Relaxed structures: TiWGe2Si2

In TiWGe2Si2, a fraction x of the W atoms was replaced by Mo. Every composition used one cell of 12 atoms with 2 of these sites, and the atoms and the lattice relaxed.

TiWGe2Si2 (F222), relaxed in optPBE-vdW (VASP):
{"group": "F222", "cell": {"a": 4.802, "b": 8.676, "c": 8.706}, "sites": [["Ge", "8f", 0, 0.152, 0], ["Si", "8i", 0.25, 0.094, 0.25], ["Ti", "4b", 0, 0, 0.5], ["W", "4d", 0.25, 0.25, 0.75]]}

TiWGe2Si2 (F222), relaxed in HSE03 (our DFT code):
{"group": "F222", "cell": {"a": 4.731, "b": 8.565, "c": 8.61}, "sites": [["Ge", "8f", 0, 0.1515, 0], ["Si", "8i", 0.25, 0.0945, 0.25], ["Ti", "4b", 0, 0, 0.5], ["W", "4d", 0.25, 0.25, 0.75]]}

Ti2MoWGe4Si4 (C222), relaxed in optPBE-vdW (VASP):
{"group": "C222", "cell": {"a": 8.64, "b": 8.715, "c": 4.81}, "sites": [["Ge", "8l", 0.0965, 0.2505, 0.751], ["Mo", "2b", 0, 0.5, 0], ["Si", "4e", 0.1568, 0, 0], ["Si", "4f", 0.1582, 0.5, 0.5], ["Ti", "4k", 0.25, 0.25, 0.2512], ["W", "2d", 0, 0, 0.5]]}

Ti2MoWGe4Si4 (C222), relaxed in HSE03 (our DFT code):
{"group": "C222", "cell": {"a": 8.53, "b": 8.615, "c": 4.735}, "sites": [["Ge", "8l", 0.0973, 0.2506, 0.7512], ["Mo", "2b", 0, 0.5, 0], ["Si", "4e", 0.1562, 0, 0], ["Si", "4f", 0.1573, 0.5, 0.5], ["Ti", "4k", 0.25, 0.25, 0.2513], ["W", "2d", 0, 0, 0.5]]}
